Fe2SnGe (P4/mmm)

This crystal was derived from FeSi (Pm-3m) by replacing 50% of the Si by Ge in an ordered pattern, then replacing Si by Sn.

How was it computed?
The geometry is from PBEsol (VASP, 500 eV cutoff) under symmetry constraints. Single-point runs followed with r2SCAN+SOC (VASP). Values from the hybrid HSE06 (our DFT code) follow a separate relaxation.

Computing times, on virtual CPUs of a shared AMD EPYC server
Method | k-points | One run
PBEsol (VASP) | 9×9×12 | not given
r2SCAN (our DFT code) | 9×9×12 | 17 s on 1 CPU
r2SCAN+SOC (VASP) | 9×9×12 | not given
HSE06 (our DFT code) | 7×7×10 | 53 s on 2 CPUs
RPA@PBEsol (VASP) | n/a | not given
One run is the wall time to compute the 4-atom cell from scratch, at fixed geometry with those k-points, plus any analysis of its bands, orbitals and charges, which differs between methods. The RPA's time for a cell covers about twenty starts of its program, on the primitive cell and several k-meshes, which count as one run.

A machine-learned potential finds that this structure, once disturbed, distorts and gains at least 19 meV per atom. The properties listed below are for a state with no moment on Fe. HSE06 tends to make a metal's bands too wide and its moments too large, so a GGA is often nearer to measurement. The density of states is a broadened average over interpolated bands, and can be 20% or more from the value at the Fermi level itself.

Where are the atoms?
data_Fe2SnGe
_symmetry_space_group_name_H-M 'P4/mmm'
_symmetry_Int_Tables_number 123
_cell_length_a 4.202
_cell_length_b 4.202
_cell_length_c 3.001
_cell_angle_alpha 90
_cell_angle_beta 90
_cell_angle_gamma 90
loop_
_atom_site_label
_atom_site_fract_x
_atom_site_fract_y
_atom_site_fract_z
Ge1 0.5 0.5 0.5
Sn1 0 0 0.5
Fe1 0 0.5 0

What does the calculation predict?
Property | Method and value
Formation energy (eV/atom) | PBEsol gives 0.118, HSE06 gives 0.864
Volume per atom (Å³) | PBEsol gives 13.25, HSE06 gives 13.07
Density of states at E_F (states/eV per atom) | PBEsol gives 0.63, HSE06 gives 0.16, r2SCAN+SOC gives 0.37

It has no band gap in PBEsol, and the states at the Fermi level are mainly Fe d. It has none in HSE06 either.

What is known of its stability?
At 0 K, PBEsol finds no imaginary vibration at the zone centre, though the machine-learned potential PET-OMat-S finds it unstable, with imaginary vibration in a supercell of 64 atoms (down to 111i cm⁻¹). In PBEsol it is unstable against its elements. The RPA's numerical error is about 5 meV per atom in a crystal with a clear gap and 15 in one without (40 in a magnetic metal), or at times three times that, so it doesn't resolve smaller differences. Its formation energies count from magnetic elements whose own energies can be 0.1 to 0.2 eV per atom off. In RPA@PBEsol (VASP), at the PBEsol geometry and so with some strain energy, this crystal's formation energy from the elements is 0.260 eV/atom.